Relaxed structures: Sr2Au3Ag

In Sr2Au3Ag, a fraction x of the Sr atoms was replaced by Ca. Every composition used one cell of 12 atoms with 4 of these sites, and the atoms and the lattice relaxed.

Sr2Au3Ag (Fmmm), relaxed in PBEsol (VASP):
{"group": "Fmmm", "cell": {"a": 7.658, "b": 9.436, "c": 16.371}, "sites": [["Ag", "8i", 0, 0, 0.3333], ["Au", "8i", 0, 0, 0.1678], ["Au", "16m", 0, 0.2483, 0.4162], ["Sr", "8f", 0.25, 0.25, 0.25], ["Sr", "8g", 0.2486, 0, 0]]}

Sr3CaAu6Ag2 (F222), unstable to distortion according to a learned potential, relaxed in PBEsol (VASP):
{"group": "F222", "cell": {"a": 7.506, "b": 9.439, "c": 16.248}, "sites": [["Ag", "8g", 0, 0, 0.333], ["Au", "8g", 0, 0, 0.1681], ["Au", "16k", 0.0133, 0.2483, 0.4151], ["Ca", "4c", 0.25, 0.25, 0.25], ["Sr", "4d", 0.25, 0.25, 0.75], ["Sr", "8e", 0.2485, 0, 0]]}

SrCaAu3Ag (C2), unstable to distortion according to a learned potential, relaxed in PBEsol (VASP):
{"group": "C2", "cell": {"a": 9.456, "b": 7.355, "c": 9.218, "beta": 119.34}, "sites": [["Ag", "4c", 0.166, 0.4727, 0.3332], ["Au", "4c", 0.1616, 0.4781, 0.8304], ["Au", "4c", 0.1655, 0.0266, 0.3337], ["Au", "4c", 0.1664, 0.0227, 0.8315], ["Ca", "2a", 0, 0.2494, 0], ["Ca", "2b", 0, 0.2486, 0.5], ["Sr", "2a", 0, 0.7522, 0], ["Sr", "2b", 0, 0.7497, 0.5]]}

SrCa3Au6Ag2 (F222), unstable to distortion according to a learned potential, relaxed in PBEsol (VASP):
{"group": "F222", "cell": {"a": 7.206, "b": 9.394, "c": 16.075}, "sites": [["Ag", "8g", 0, 0, 0.3344], ["Au", "8g", 0, 0, 0.166], ["Au", "16k", 0.0287, 0.248, 0.4168], ["Ca", "4c", 0.25, 0.25, 0.25], ["Ca", "8e", 0.2486, 0, 0], ["Sr", "4d", 0.25, 0.25, 0.75]]}

Ca2Au3Ag (Fmmm), unstable to distortion according to a learned potential, relaxed in PBEsol (VASP):
{"group": "Fmmm", "cell": {"a": 7.01, "b": 9.345, "c": 16.098}, "sites": [["Ag", "8i", 0, 0, 0.3335], ["Au", "8i", 0, 0, 0.1673], ["Au", "16m", 0, 0.2482, 0.4159], ["Ca", "8f", 0.25, 0.25, 0.25], ["Ca", "8g", 0.2488, 0, 0]]}
